Relaxed structures: Cd3ZnTe4

Biaxial strain was applied to Cd3ZnTe4 in the (001) plane. Positive strain is tensile. Indices refer to the conventional cell of the ordered crystal (Cm). On the hexagonal axes of the simpler crystal in which Zn and Cd aren't told apart, (001) is of the type {10-11}. The atoms and the rest of the lattice relaxed, so that the only stress is the imposed one.

Cd3ZnTe4 (Cm), relaxed in r2SCAN (VASP):
{"group": "Cm", "cell": {"a": 16.898, "b": 4.547, "c": 7.882, "beta": 117.66}, "sites": [["Cd", "2a", 0.0059, 0, 0.6698], ["Cd", "2a", 0.2491, 0, 0.5821], ["Cd", "2a", 0.4968, 0, 0.1631], ["Te", "2a", 0.1866, 0.5, 0.3406], ["Te", "2a", 0.1953, 0, 0.8762], ["Te", "2a", 0.4287, 0.5, 0.2645], ["Te", "2a", 0.4376, 0, 0.7667], ["Zn", "2a", 0.2499, 0.5, 0.0871]]}

Cd3ZnTe4 (Cm), relaxed in LDA (SIESTA):
{"group": "Cm", "cell": {"a": 16.637, "b": 4.487, "c": 7.762, "beta": 117.69}, "sites": [["Cd", "2a", 0.0055, 0, 0.6708], ["Cd", "2a", 0.2492, 0, 0.581], ["Cd", "2a", 0.497, 0, 0.1646], ["Te", "2a", 0.1865, 0.5, 0.3417], ["Te", "2a", 0.1948, 0, 0.8732], ["Te", "2a", 0.4298, 0.5, 0.2662], ["Te", "2a", 0.4377, 0, 0.7678], ["Zn", "2a", 0.2495, 0.5, 0.0848]]}

Cd3ZnTe4 (Cm), -3% biaxial strain in the (001) plane, relaxed in r2SCAN (VASP):
{"group": "Cm", "cell": {"a": 16.392, "b": 4.411, "c": 7.999, "beta": 115.84}, "sites": [["Cd", "2a", 0.006, 0, 0.6656], ["Cd", "2a", 0.2483, 0, 0.5797], ["Cd", "2a", 0.4968, 0, 0.1594], ["Te", "2a", 0.1868, 0.5, 0.3381], ["Te", "2a", 0.1959, 0, 0.8749], ["Te", "2a", 0.4289, 0.5, 0.2732], ["Te", "2a", 0.4374, 0, 0.7749], ["Zn", "2a", 0.25, 0.5, 0.0843]]}

Cd3ZnTe4 (Cm), -3% biaxial strain in the (001) plane, relaxed in PBEsol (VASP):
{"group": "Cm", "cell": {"a": 16.232, "b": 4.373, "c": 7.925, "beta": 115.82}, "sites": [["Cd", "2a", 0.0062, 0, 0.666], ["Cd", "2a", 0.2482, 0, 0.5791], ["Cd", "2a", 0.4966, 0, 0.1596], ["Te", "2a", 0.1866, 0.5, 0.3381], ["Te", "2a", 0.1961, 0, 0.8744], ["Te", "2a", 0.4291, 0.5, 0.2739], ["Te", "2a", 0.4374, 0, 0.775], ["Zn", "2a", 0.2499, 0.5, 0.0838]]}

Cd3ZnTe4 (Cm), -3% biaxial strain in the (001) plane, relaxed in LDA (SIESTA):
{"group": "Cm", "cell": {"a": 16.138, "b": 4.353, "c": 7.89, "beta": 115.79}, "sites": [["Cd", "2a", 0.0062, 0, 0.6665], ["Cd", "2a", 0.2489, 0, 0.5783], ["Cd", "2a", 0.4963, 0, 0.1601], ["Te", "2a", 0.1863, 0.5, 0.3392], ["Te", "2a", 0.1959, 0, 0.8716], ["Te", "2a", 0.4295, 0.5, 0.2753], ["Te", "2a", 0.4378, 0, 0.7761], ["Zn", "2a", 0.2492, 0.5, 0.0828]]}

Cd3ZnTe4 (Cm), -1.5% biaxial strain in the (001) plane, relaxed in r2SCAN (VASP):
{"group": "Cm", "cell": {"a": 16.645, "b": 4.48, "c": 7.941, "beta": 116.74}, "sites": [["Cd", "2a", 0.0058, 0, 0.6685], ["Cd", "2a", 0.2487, 0, 0.5801], ["Cd", "2a", 0.497, 0, 0.1624], ["Te", "2a", 0.1867, 0.5, 0.3385], ["Te", "2a", 0.1955, 0, 0.8746], ["Te", "2a", 0.4288, 0.5, 0.2696], ["Te", "2a", 0.4375, 0, 0.7718], ["Zn", "2a", 0.2499, 0.5, 0.0844]]}

Cd3ZnTe4 (Cm), -1.5% biaxial strain in the (001) plane, relaxed in PBEsol (VASP):
{"group": "Cm", "cell": {"a": 16.482, "b": 4.441, "c": 7.864, "beta": 116.74}, "sites": [["Cd", "2a", 0.0061, 0, 0.6687], ["Cd", "2a", 0.2485, 0, 0.5798], ["Cd", "2a", 0.4967, 0, 0.162], ["Te", "2a", 0.1865, 0.5, 0.3388], ["Te", "2a", 0.1957, 0, 0.8747], ["Te", "2a", 0.4291, 0.5, 0.27], ["Te", "2a", 0.4375, 0, 0.7714], ["Zn", "2a", 0.2499, 0.5, 0.0845]]}

Cd3ZnTe4 (Cm), -1.5% biaxial strain in the (001) plane, relaxed in LDA (SIESTA):
{"group": "Cm", "cell": {"a": 16.387, "b": 4.42, "c": 7.827, "beta": 116.74}, "sites": [["Cd", "2a", 0.0058, 0, 0.6691], ["Cd", "2a", 0.2492, 0, 0.5791], ["Cd", "2a", 0.4967, 0, 0.1631], ["Te", "2a", 0.1864, 0.5, 0.3399], ["Te", "2a", 0.1953, 0, 0.8716], ["Te", "2a", 0.4296, 0.5, 0.2713], ["Te", "2a", 0.4379, 0, 0.7728], ["Zn", "2a", 0.2492, 0.5, 0.0831]]}

Cd3ZnTe4 (Cm), +1.5% biaxial strain in the (001) plane, relaxed in r2SCAN (VASP):
{"group": "Cm", "cell": {"a": 16.799, "b": 4.616, "c": 7.823, "beta": 116.29}, "sites": [["Cd", "2a", 0.0028, 0.5, 0.1707], ["Cd", "2a", 0.2505, 0.5, 0.0848], ["Cd", "2a", 0.4944, 0.5, 0.6605], ["Te", "2a", 0.0625, 0.5, 0.8874], ["Te", "2a", 0.0714, 0, 0.4025], ["Te", "2a", 0.3052, 0.5, 0.4874], ["Te", "2a", 0.3132, 0, 0.9686], ["Zn", "2a", 0.25, 0, 0.588]]}

Cd3ZnTe4 (Cm), +1.5% biaxial strain in the (001) plane, relaxed in PBEsol (VASP):
{"group": "Cm", "cell": {"a": 16.626, "b": 4.576, "c": 7.742, "beta": 116.25}, "sites": [["Cd", "2a", 0.0029, 0.5, 0.1708], ["Cd", "2a", 0.251, 0.5, 0.0852], ["Cd", "2a", 0.4942, 0.5, 0.6609], ["Te", "2a", 0.0628, 0.5, 0.8872], ["Te", "2a", 0.071, 0, 0.4021], ["Te", "2a", 0.305, 0.5, 0.4874], ["Te", "2a", 0.3134, 0, 0.969], ["Zn", "2a", 0.2497, 0, 0.5873]]}

Cd3ZnTe4 (Cm), +1.5% biaxial strain in the (001) plane, relaxed in LDA (SIESTA):
{"group": "Cm", "cell": {"a": 16.514, "b": 4.555, "c": 7.694, "beta": 116.2}, "sites": [["Cd", "2a", 0.0053, 0, 0.3391], ["Cd", "2a", 0.2494, 0, 0.9149], ["Cd", "2a", 0.4974, 0, 0.8293], ["Te", "2a", 0.1866, 0.5, 0.0287], ["Te", "2a", 0.1944, 0, 0.5132], ["Te", "2a", 0.4296, 0.5, 0.5994], ["Te", "2a", 0.4375, 0, 0.1132], ["Zn", "2a", 0.2497, 0.5, 0.4122]]}

Cd3ZnTe4 (Cm), +3% biaxial strain in the (001) plane, relaxed in r2SCAN (VASP):
{"group": "Cm", "cell": {"a": 16.663, "b": 4.684, "c": 7.761, "beta": 114.64}, "sites": [["Cd", "2a", 0.0057, 0, 0.3387], ["Cd", "2a", 0.2501, 0, 0.9139], ["Cd", "2a", 0.4971, 0, 0.8285], ["Te", "2a", 0.1868, 0.5, 0.0287], ["Te", "2a", 0.1947, 0, 0.5102], ["Te", "2a", 0.4281, 0.5, 0.6025], ["Te", "2a", 0.4374, 0, 0.1181], ["Zn", "2a", 0.25, 0.5, 0.4095]]}

Cd3ZnTe4 (Cm), +3% biaxial strain in the (001) plane, relaxed in PBEsol (VASP):
{"group": "Cm", "cell": {"a": 16.48, "b": 4.644, "c": 7.681, "beta": 114.57}, "sites": [["Cd", "2a", 0.0059, 0, 0.3383], ["Cd", "2a", 0.2495, 0, 0.913], ["Cd", "2a", 0.497, 0, 0.8289], ["Te", "2a", 0.1866, 0.5, 0.0282], ["Te", "2a", 0.1949, 0, 0.5098], ["Te", "2a", 0.4287, 0.5, 0.6033], ["Te", "2a", 0.437, 0, 0.1186], ["Zn", "2a", 0.2504, 0.5, 0.41]]}

Cd3ZnTe4 (Cm), +3% biaxial strain in the (001) plane, relaxed in LDA (SIESTA):
{"group": "Cm", "cell": {"a": 16.355, "b": 4.622, "c": 7.625, "beta": 114.44}, "sites": [["Cd", "2a", 0.0053, 0, 0.3384], ["Cd", "2a", 0.2497, 0, 0.912], ["Cd", "2a", 0.4976, 0, 0.8297], ["Te", "2a", 0.1867, 0.5, 0.0256], ["Te", "2a", 0.1942, 0, 0.5094], ["Te", "2a", 0.4294, 0.5, 0.606], ["Te", "2a", 0.437, 0, 0.1194], ["Zn", "2a", 0.2502, 0.5, 0.4095]]}

Cd3ZnTe4 (Cm), +3% biaxial strain in the (001) plane, other dimensions held, relaxed in r2SCAN (VASP):
{"group": "Cm", "cell": {"a": 17.097, "b": 4.684, "c": 7.934, "beta": 116.39}, "sites": [["Cd", "2a", 0.0051, 0, 0.3385], ["Cd", "2a", 0.2498, 0, 0.9165], ["Cd", "2a", 0.4971, 0, 0.8294], ["Te", "2a", 0.1869, 0.5, 0.0315], ["Te", "2a", 0.1944, 0, 0.5129], ["Te", "2a", 0.4289, 0.5, 0.5971], ["Te", "2a", 0.4376, 0, 0.1116], ["Zn", "2a", 0.2502, 0.5, 0.4126]]}

Cd3ZnTe4 (Cm), +3% biaxial strain in the (001) plane, other dimensions held, relaxed in PBEsol (VASP):
{"group": "Cm", "cell": {"a": 16.928, "b": 4.644, "c": 7.855, "beta": 116.38}, "sites": [["Cd", "2a", 0.0051, 0, 0.3383], ["Cd", "2a", 0.2495, 0, 0.9162], ["Cd", "2a", 0.4971, 0, 0.8293], ["Te", "2a", 0.1868, 0.5, 0.031], ["Te", "2a", 0.1944, 0, 0.5129], ["Te", "2a", 0.4292, 0.5, 0.5974], ["Te", "2a", 0.4375, 0, 0.1117], ["Zn", "2a", 0.2503, 0.5, 0.4132]]}

Cd3ZnTe4 (Cm), +3% biaxial strain in the (001) plane, other dimensions held, relaxed in LDA (SIESTA):
{"group": "Cm", "cell": {"a": 16.827, "b": 4.622, "c": 7.812, "beta": 116.38}, "sites": [["Cd", "2a", 0.0047, 0, 0.3383], ["Cd", "2a", 0.2497, 0, 0.9157], ["Cd", "2a", 0.4976, 0, 0.83], ["Te", "2a", 0.1868, 0.5, 0.0288], ["Te", "2a", 0.1937, 0, 0.5132], ["Te", "2a", 0.43, 0.5, 0.5992], ["Te", "2a", 0.4375, 0, 0.1119], ["Zn", "2a", 0.25, 0.5, 0.4128]]}
